Relaxed structures: EuOH

Biaxial strain was applied to EuOH in the (0001) plane. Positive strain is tensile. The atoms and the rest of the lattice relaxed, so that the only stress is the imposed one.

EuOH (R-3m), spin-polarized, relaxed in optPBE-vdW (VASP):
{"group": "R-3m", "cell": {"a": 3.887, "c": 19.126}, "sites": [["Eu", "6c", 0, 0, 0.2436], ["H", "6c", 0, 0, 0.3689], ["O", "6c", 0, 0, 0.1187]]}

EuOH (R-3m), spin-polarized, relaxed in r2SCANh (our DFT code):
{"group": "R-3m", "cell": {"a": 3.842, "c": 18.969}, "sites": [["Eu", "6c", 0, 0, 0.2437], ["H", "6c", 0, 0, 0.3691], ["O", "6c", 0, 0, 0.1193]]}

EuOH (R-3m), -1.5% biaxial strain in the (0001) plane, spin-polarized, relaxed in PBEsol (our DFT code):
{"group": "R-3m", "cell": {"a": 3.76, "c": 18.999}, "sites": [["Eu", "6c", 0, 0, 0.2438], ["H", "6c", 0, 0, 0.368], ["O", "6c", 0, 0, 0.1192]]}

EuOH (R-3m), -1.5% biaxial strain in the (0001) plane, spin-polarized, relaxed in r2SCAN (our DFT code):
{"group": "R-3m", "cell": {"a": 3.79, "c": 19.253}, "sites": [["Eu", "6c", 0, 0, 0.2441], ["H", "6c", 0, 0, 0.3684], ["O", "6c", 0, 0, 0.1196]]}

EuOH (R-3m), -1.5% biaxial strain in the (0001) plane, spin-polarized, relaxed in r2SCANh (our DFT code):
{"group": "R-3m", "cell": {"a": 3.784, "c": 19.171}, "sites": [["Eu", "6c", 0, 0, 0.2441], ["H", "6c", 0, 0, 0.3683], ["O", "6c", 0, 0, 0.1197]]}

EuOH (R-3m), -3% biaxial strain in the (0001) plane, spin-polarized, relaxed in PBEsol (our DFT code):
{"group": "R-3m", "cell": {"a": 3.702, "c": 19.209}, "sites": [["Eu", "6c", 0, 0, 0.2442], ["H", "6c", 0, 0, 0.3669], ["O", "6c", 0, 0, 0.1198]]}

EuOH (R-3m), -3% biaxial strain in the (0001) plane, spin-polarized, relaxed in r2SCAN (our DFT code):
{"group": "R-3m", "cell": {"a": 3.733, "c": 19.465}, "sites": [["Eu", "6c", 0, 0, 0.2446], ["H", "6c", 0, 0, 0.3675], ["O", "6c", 0, 0, 0.1201]]}

EuOH (R-3m), -3% biaxial strain in the (0001) plane, spin-polarized, relaxed in r2SCANh (our DFT code):
{"group": "R-3m", "cell": {"a": 3.726, "c": 19.386}, "sites": [["Eu", "6c", 0, 0, 0.2445], ["H", "6c", 0, 0, 0.3674], ["O", "6c", 0, 0, 0.1202]]}

EuOH (R-3m), -4.5% biaxial strain in the (0001) plane, spin-polarized, relaxed in PBEsol (our DFT code):
{"group": "R-3m", "cell": {"a": 3.645, "c": 19.436}, "sites": [["Eu", "6c", 0, 0, 0.2447], ["H", "6c", 0, 0, 0.3659], ["O", "6c", 0, 0, 0.1205]]}

EuOH (R-3m), -4.5% biaxial strain in the (0001) plane, spin-polarized, relaxed in optPBE-vdW (VASP):
{"group": "R-3m", "cell": {"a": 3.712, "c": 19.781}, "sites": [["Eu", "6c", 0, 0, 0.245], ["H", "6c", 0, 0, 0.3663], ["O", "6c", 0, 0, 0.1204]]}

EuOH (R-3m), -4.5% biaxial strain in the (0001) plane, spin-polarized, relaxed in r2SCAN (our DFT code):
{"group": "R-3m", "cell": {"a": 3.675, "c": 19.692}, "sites": [["Eu", "6c", 0, 0, 0.2451], ["H", "6c", 0, 0, 0.3665], ["O", "6c", 0, 0, 0.1206]]}

EuOH (R-3m), -4.5% biaxial strain in the (0001) plane, spin-polarized, relaxed in r2SCANh (our DFT code):
{"group": "R-3m", "cell": {"a": 3.669, "c": 19.618}, "sites": [["Eu", "6c", 0, 0, 0.245], ["H", "6c", 0, 0, 0.3665], ["O", "6c", 0, 0, 0.1207]]}

EuOH (R-3m), -4.5% biaxial strain in the (0001) plane, other dimensions held, spin-polarized, relaxed in PBEsol (our DFT code):
{"group": "R-3m", "cell": {"a": 3.645, "c": 18.802}, "sites": [["Eu", "6c", 0, 0, 0.2454], ["H", "6c", 0, 0, 0.3671], ["O", "6c", 0, 0, 0.1196]]}

EuOH (R-3m), -4.5% biaxial strain in the (0001) plane, other dimensions held, spin-polarized, relaxed in r2SCAN (our DFT code):
{"group": "R-3m", "cell": {"a": 3.675, "c": 19.054}, "sites": [["Eu", "6c", 0, 0, 0.2458], ["H", "6c", 0, 0, 0.3674], ["O", "6c", 0, 0, 0.1199]]}

EuOH (R-3m), -4.5% biaxial strain in the (0001) plane, other dimensions held, spin-polarized, relaxed in r2SCANh (our DFT code):
{"group": "R-3m", "cell": {"a": 3.669, "c": 18.967}, "sites": [["Eu", "6c", 0, 0, 0.2457], ["H", "6c", 0, 0, 0.3672], ["O", "6c", 0, 0, 0.12]]}
